Computed properties of Fe2CuPdTe8 (C2/m)

This crystal was derived from FePdTe4 (P2/m) by replacing 50% of the Pd by Pt in an ordered pattern, then replacing Pt by Cu.

Structure relaxed by PBEsol in the program GPAW. Also run on that structure: the hybrid HSE06 (VASP) and r2SCAN (VASP). Relaxed separately: the machine-learned potential MACE-MPA-0.

Computing times, on virtual CPUs of a shared Intel Xeon server
Method | k-points | One run
PBEsol (GPAW) | 5×5×5 | 6.2 min on 8 CPUs
r2SCAN (VASP) | 5×5×5 | not given
HSE06 (VASP) | 3×3×3 | not given
MACE-MPA-0 | n/a | under 1 s on 1 CPU
PBEsol+DMFT (w2dynamics) | 6×6×6 | not given
One run is the wall time to compute the 12-atom cell from scratch, at fixed geometry with those k-points, plus any analysis of its bands, orbitals and charges, which differs between methods. DMFT's k-points and times are for primitive cells, which can have fewer atoms, and one run covers its bands and all the iterations of its loop.

The density of states is a broadened average over interpolated bands, and can be 20% or more from the value at the Fermi level itself. Bulk Fe2CuPdTe8 was computed with parallel spins. At its relaxed geometry under PBEsol, one antiparallel start ends within 15 meV per magnetic atom, so the true order is left open. A review of the runs doubts the spin moment per atom from HSE06 (VASP), as the run may have ended in a false, metastable or unconverged electronic or spin state. A review of the runs doubts the spin moment per atom from HSE06 (VASP), as the k-mesh, or the interpolation on it, may be too coarse.

data_Fe2CuPdTe8
_symmetry_space_group_name_H-M 'C2/m'
_symmetry_Int_Tables_number 12
_cell_length_a 10.555
_cell_length_b 7.656
_cell_length_c 8.518
_cell_angle_alpha 90
_cell_angle_beta 127.38
_cell_angle_gamma 90
loop_
_atom_site_label
_atom_site_fract_x
_atom_site_fract_y
_atom_site_fract_z
Fe1 0.25 0.25 0
Cu1 0 0 0.5
Pd1 0 0.5 0.5
Te1 0.2874 0.2567 0.3202
Te2 0.0517 0 0.8705
Te3 0.4503 0 0.1453

Property | Method and value
Formation energy (eV/atom) | PBEsol gives −0.170, MACE-MPA-0 gives −0.161
Spin moment per atom (μB) | PBEsol gives 0.09, HSE06 gives 0.02, r2SCAN gives 0.20
Volume per atom (Å³) | PBEsol gives 22.79, MACE-MPA-0 gives 25.08
Bulk modulus (GPa) | MACE-MPA-0 gives 35
Density of states within 0.4 eV of E_F (states/eV per atom) | PBEsol gives 0.72, r2SCAN gives 0.51

It has no band gap in PBEsol, and the states at the Fermi level are mainly Fe d and Te p. Dynamical mean-field theory (PBEsol+DMFT in w2dynamics; U = 6.6 eV and J = 0.82 eV on Fe d; U = 5.1 eV and J = 0.7 eV on Pd d; a static U of 2 eV on Te p) describes the paramagnet at 600 K. Such results depend on U and J, and some true Mott insulators stay metals. The paramagnet is a Fermi liquid. It has a mass enhancement of 1.4 and no large unscreened d moment.

At 0 K, MACE-MPA-0 finds no imaginary vibration in a supercell of 48 atoms.